Computed properties of Pd2Au3CuSn6 (C2/m)

The starting structure is that of PdAuSn2 (P-3m1), with 1/3 of the Pd replaced by Cu in one ordered arrangement.

Structure relaxed by r2SCAN in a DFT program. Also run on that structure: the hybrid HSE06. Relaxed separately: PBEsol and the machine-learned potential PET-OMat-S.

Computing times, on virtual CPUs of a shared Intel Xeon server
Method | k-points | One run
r2SCAN | 7×6×7 | 2.7 min on 4 CPUs
PBEsol | 7×6×7 | 2.8 min on 2 CPUs
r2SCAN+SOC | 7×6×7 | 3.9 min on 8 CPUs
HSE06 | 7×6×7 | 4.8 min on 16 CPUs
PET-OMat-S | n/a | under 1 s on 1 CPU
One run is the wall time to compute the 12-atom cell from scratch, at fixed geometry with those k-points, plus any analysis of its bands, orbitals and charges, which differs between methods.

HSE06 tends to make a metal's bands too wide and its moments too large, so a GGA is often nearer to measurement. The density of states is a broadened average over interpolated bands, and can be 20% or more from the value at the Fermi level itself.

The crystal is monoclinic (C2/m). Its primitive cell in POSCAR format:
Pd2Au3CuSn6
1.0
0 4.1753 0
-0.0027 0 5.5234
10.9888 -2.0877 -0.0051
Cu Pd Sn Au
1 2 6 3
Direct
0.5 0 0
0.835 0.0011 0.6701
0.165 0.9989 0.3299
0.9451 0.7714 0.8902
0.3905 0.236 0.781
0.6095 0.764 0.219
0.0549 0.2286 0.1098
0.2768 0.7708 0.5536
0.7232 0.2292 0.4464
0.8328 0.5018 0.6655
0.5 0.5 0
0.1672 0.4982 0.3345

At 0 K, PBEsol finds no imaginary vibration at the zone centre.

Property | r2SCAN | HSE06 | PBEsol | PET-OMat-S
Formation energy (eV/atom) | −0.246 | n/a | −0.313 | −0.281
Volume per atom (Å³) | 21.12 | n/a | 20.74 | 21.99
Bulk modulus (GPa) | n/a | n/a | 100 | 81
Density of states within 0.4 eV of E_F (states/eV per atom) | 0.34 | 0.29 | 0.36 | n/a
Highest phonon at Γ (cm⁻¹) | n/a | n/a | 210 | 198

It has no band gap in r2SCAN. It has none in HSE06 either.